Crystal record: Cd4HgZnSe3Te3 (Cm)

This crystal was built from Cd5ZnSe3Te3 (Cm; itself made from CdTe by substitution) by replacing 20% of the Cd by Hg in an ordered pattern.

We optimised the atoms and lattice with plane-wave r2SCAN in VASP, keeping the symmetry. For comparison we relaxed it with PBEsol (VASP) and the machine-learned potential SevenNet-l3i5.

Computing times, on virtual CPUs of a shared Intel Xeon server
Method | k-points | One run
r2SCAN (VASP) | 6×6×3 | 3.8 min on 16 CPUs
PBEsol (VASP) | 6×6×3 | 5.9 min on 2 CPUs
SevenNet-l3i5 | n/a | under 1 s on 1 CPU
One run is the wall time to compute the 12-atom cell from scratch, at fixed geometry with those k-points, plus any analysis of its bands, orbitals and charges, which differs between methods.

Spin-orbit coupling is left out of the properties listed below, though the crystal holds Hg and Te.

The crystal is monoclinic, Cm (No. 8), with a = 16.528 Å, b = 4.436 Å, c = 10.535 Å, β = 105.6°. Its sites are Zn 2a (0.7808, 0, 0.5688); Se 2a (0.5138, 0, 0.1511), 2a (0.2379, 0, 0.0956), 2a (0.8405, 0, 0.8115); Hg 2a (0.4354, 0, 0.8880); Cd 2a (0.0581, 0, 0.6070), 2a (0.3888, 0, 0.2693), 2a (0.1106, 0, 0.2112), 2a (0.7274, 0, 0.9516); Te 2a (0.5688, 0, 0.7715), 2a (0.1911, 0, 0.4895), 2a (0.8968, 0, 0.4349).

Property | Method and value
Band gap (eV) | r2SCAN gives 0.52, PBEsol gives 0.07
Formation energy (eV/atom) | r2SCAN gives −0.560, PBEsol gives −0.400, SevenNet-l3i5 gives −0.468
Volume per atom (Å³) | r2SCAN gives 31.00, PBEsol gives 30.21, SevenNet-l3i5 gives 32.10
Bulk modulus (GPa) | SevenNet-l3i5 gives 38

In r2SCAN the gap is direct; the valence edge is mainly Te p; the conduction edge is mainly Cd s, Hg s and Se s.

At 0 K, SevenNet-l3i5 finds no imaginary vibration in a supercell of 24 atoms. Its r2SCAN energy of mixing from Cd5ZnSe3Te3 and Hg5ZnSe3Te3 in the Cm structure is +6 meV/atom.